Relaxed structures: TiMoSiC3

One point defect at a time was put into TiMoSiC3: C-on-Si antisite (site 1 of 2); Mo-on-Ti antisite (site 1 of 2); C-on-Mo antisite (site 1 of 2). The perfect cell has 48 atoms. Its lattice was held, and the atoms relaxed.

A neutral C-on-Si antisite (site 1 of 2) in TiMoSiC3 (P3m1), 48-atom cell, relaxed in r2SCAN:
{"group": "P3m1", "cell": {"a": 6.555, "c": 15.601}, "sites": [["C", "1a", 0, 0, 0.1255], ["C", "1a", 0, 0, 0.6374], ["C", "1b", "1/3", "2/3", 0.3325], ["C", "1b", "1/3", "2/3", 0.4315], ["C", "1b", "1/3", "2/3", 0.7916], ["C", "1c", "2/3", "1/3", 0.2962], ["C", "1c", "2/3", "1/3", 0.9689], ["C", "3d", 0.0002, 0.5001, 0.1218], ["C", "3d", 0.0015, 0.5008, 0.6282], ["C", "3d", 0.1661, 0.3322, 0.9694], ["C", "3d", 0.1794, 0.3587, 0.2977], ["C", "3d", 0.3282, 0.1641, 0.4535], ["C", "3d", 0.3327, 0.1663, 0.7912], ["Mo", "1a", 0, 0, 0.5088], ["Mo", "1b", "1/3", "2/3", 0.6615], ["Mo", "3d", 0.0096, 0.5048, 0.5011], ["Mo", "3d", 0.3363, 0.1681, 0.6614], ["Si", "1a", 0, 0, 0.0043], ["Si", "3d", 0.0003, 0.5002, 0.0024], ["Si", "3d", 0.3389, 0.1694, 0.3299], ["Ti", "1c", "2/3", "1/3", 0.1608], ["Ti", "1c", "2/3", "1/3", 0.8343], ["Ti", "3d", 0.1665, 0.333, 0.8344], ["Ti", "3d", 0.1684, 0.3368, 0.163]]}

A neutral C-on-Si antisite (site 1 of 2) in TiMoSiC3 (P3m1), 48-atom cell, relaxed in PBEsol:
{"group": "P3m1", "cell": {"a": 6.533, "c": 15.488}, "sites": [["C", "1a", 0, 0, 0.3318], ["C", "1a", 0, 0, 0.4319], ["C", "1a", 0, 0, 0.7926], ["C", "1b", "1/3", "2/3", 0.2954], ["C", "1b", "1/3", "2/3", 0.969], ["C", "1c", "2/3", "1/3", 0.1266], ["C", "1c", "2/3", "1/3", 0.6386], ["C", "3d", 0.1652, 0.3304, 0.6293], ["C", "3d", 0.1663, 0.3326, 0.1219], ["C", "3d", 0.3, 0.15, 0.298], ["C", "3d", 0.335, 0.1675, 0.9693], ["C", "3d", 0.5001, 0.0001, 0.7907], ["C", "3d", 0.5022, 0.0044, 0.454], ["Mo", "1a", 0, 0, 0.6627], ["Mo", "1c", "2/3", "1/3", 0.5094], ["Mo", "3d", 0.0032, 0.5016, 0.6606], ["Mo", "3d", 0.1619, 0.3237, 0.5018], ["Si", "1c", "2/3", "1/3", 0.004], ["Si", "3d", 0.006, 0.503, 0.329], ["Si", "3d", 0.1664, 0.3327, 0.0015], ["Ti", "1b", "1/3", "2/3", 0.1597], ["Ti", "1b", "1/3", "2/3", 0.834], ["Ti", "3d", 0.3296, 0.1648, 0.163], ["Ti", "3d", 0.3345, 0.1672, 0.8339]]}

A neutral Mo-on-Ti antisite (site 1 of 2) in TiMoSiC3 (P3m1), 48-atom cell, relaxed in r2SCAN:
{"group": "P3m1", "cell": {"a": 6.555, "c": 15.601}, "sites": [["C", "1a", 0, 0, 0.2935], ["C", "1a", 0, 0, 0.9685], ["C", "1b", "1/3", "2/3", 0.1226], ["C", "1b", "1/3", "2/3", 0.6336], ["C", "1c", "2/3", "1/3", 0.4508], ["C", "1c", "2/3", "1/3", 0.7927], ["C", "3d", 0.0004, 0.5002, 0.2938], ["C", "3d", 0.1667, 0.3335, 0.4516], ["C", "3d", 0.1673, 0.3345, 0.7925], ["C", "3d", 0.3237, 0.1619, 0.1216], ["C", "3d", 0.3335, 0.1667, 0.6335], ["C", "3d", 0.5001, 0.0002, 0.9717], ["Mo", "1a", 0, 0, 0.1625], ["Mo", "1b", "1/3", "2/3", 0.5062], ["Mo", "1c", "2/3", "1/3", 0.6629], ["Mo", "3d", 0.1667, 0.3334, 0.6629], ["Mo", "3d", 0.3338, 0.1669, 0.5058], ["Si", "1b", "1/3", "2/3", 0.0017], ["Si", "1c", "2/3", "1/3", 0.3277], ["Si", "3d", 0.1693, 0.3386, 0.3288], ["Si", "3d", 0.3323, 0.1661, 0.9986], ["Ti", "1a", 0, 0, 0.8317], ["Ti", "3d", 0.0024, 0.5012, 0.1594], ["Ti", "3d", 0.5001, 0.0002, 0.8333]]}

A neutral Mo-on-Ti antisite (site 1 of 2) in TiMoSiC3 (P3m1), 48-atom cell, relaxed in PBEsol:
{"group": "P3m1", "cell": {"a": 6.533, "c": 15.488}, "sites": [["C", "1a", 0, 0, 0.2938], ["C", "1a", 0, 0, 0.9684], ["C", "1b", "1/3", "2/3", 0.1229], ["C", "1b", "1/3", "2/3", 0.6351], ["C", "1c", "2/3", "1/3", 0.4522], ["C", "1c", "2/3", "1/3", 0.7925], ["C", "3d", 0.0002, 0.5001, 0.2938], ["C", "3d", 0.1667, 0.3334, 0.4529], ["C", "3d", 0.1673, 0.3345, 0.7921], ["C", "3d", 0.324, 0.162, 0.1217], ["C", "3d", 0.3335, 0.1668, 0.635], ["C", "3d", 0.5, 0, 0.9716], ["Mo", "1a", 0, 0, 0.1622], ["Mo", "1b", "1/3", "2/3", 0.507], ["Mo", "1c", "2/3", "1/3", 0.6624], ["Mo", "3d", 0.1667, 0.3334, 0.6623], ["Mo", "3d", 0.3338, 0.1669, 0.5067], ["Si", "1b", "1/3", "2/3", 0.0004], ["Si", "1c", "2/3", "1/3", 0.3273], ["Si", "3d", 0.1692, 0.3383, 0.3285], ["Si", "3d", 0.3324, 0.1662, 0.9972], ["Ti", "1a", 0, 0, 0.831], ["Ti", "3d", 0.0023, 0.5011, 0.1589], ["Ti", "3d", 0.5001, 0.0002, 0.8327]]}

A neutral C-on-Mo antisite (site 1 of 2) in TiMoSiC3 (P3m1), 48-atom cell, relaxed in r2SCAN:
{"group": "P3m1", "cell": {"a": 6.555, "c": 15.601}, "sites": [["C", "1a", 0, 0, 0.4576], ["C", "1a", 0, 0, 0.6749], ["C", "1a", 0, 0, 0.7736], ["C", "1b", "1/3", "2/3", 0.2978], ["C", "1b", "1/3", "2/3", 0.9657], ["C", "1c", "2/3", "1/3", 0.1197], ["C", "1c", "2/3", "1/3", 0.6421], ["C", "3d", 0.1313, 0.2626, 0.6352], ["C", "3d", 0.1667, 0.3334, 0.1203], ["C", "3d", 0.3322, 0.1661, 0.9656], ["C", "3d", 0.3331, 0.1665, 0.2972], ["C", "3d", 0.5011, 0.0022, 0.4575], ["C", "3d", 0.5011, 0.0022, 0.7875], ["Mo", "1c", "2/3", "1/3", 0.5108], ["Mo", "3d", 0.014, 0.507, 0.6577], ["Mo", "3d", 0.1671, 0.3343, 0.5089], ["Si", "1a", 0, 0, 0.3312], ["Si", "1c", "2/3", "1/3", 0.9992], ["Si", "3d", 0.1676, 0.3352, 0.9996], ["Si", "3d", 0.5002, 0.0004, 0.3314], ["Ti", "1b", "1/3", "2/3", 0.1612], ["Ti", "1b", "1/3", "2/3", 0.8271], ["Ti", "3d", 0.3319, 0.1659, 0.8299], ["Ti", "3d", 0.3334, 0.1667, 0.1607]]}

A neutral C-on-Mo antisite (site 1 of 2) in TiMoSiC3 (P3m1), 48-atom cell, relaxed in PBEsol:
{"group": "P3m1", "cell": {"a": 6.533, "c": 15.488}, "sites": [["C", "1a", 0, 0, 0.1199], ["C", "1a", 0, 0, 0.6433], ["C", "1b", "1/3", "2/3", 0.4575], ["C", "1b", "1/3", "2/3", 0.675], ["C", "1b", "1/3", "2/3", 0.7737], ["C", "1c", "2/3", "1/3", 0.2979], ["C", "1c", "2/3", "1/3", 0.9656], ["C", "3d", 0.0723, 0.5362, 0.6359], ["C", "3d", 0.1667, 0.3334, 0.2969], ["C", "3d", 0.1672, 0.3344, 0.9655], ["C", "3d", 0.3309, 0.1655, 0.4585], ["C", "3d", 0.3314, 0.1657, 0.7872], ["C", "3d", 0.5001, 0.0003, 0.1205], ["Mo", "1a", 0, 0, 0.5118], ["Mo", "3d", 0.0004, 0.5002, 0.5091], ["Mo", "3d", 0.3484, 0.1742, 0.6574], ["Si", "1a", 0, 0, 0.9986], ["Si", "1b", "1/3", "2/3", 0.3302], ["Si", "3d", 0.3329, 0.1664, 0.331], ["Si", "3d", 0.501, 0.002, 0.999], ["Ti", "1c", "2/3", "1/3", 0.1611], ["Ti", "1c", "2/3", "1/3", 0.8271], ["Ti", "3d", 0.1666, 0.3332, 0.1604], ["Ti", "3d", 0.1675, 0.3349, 0.8298]]}
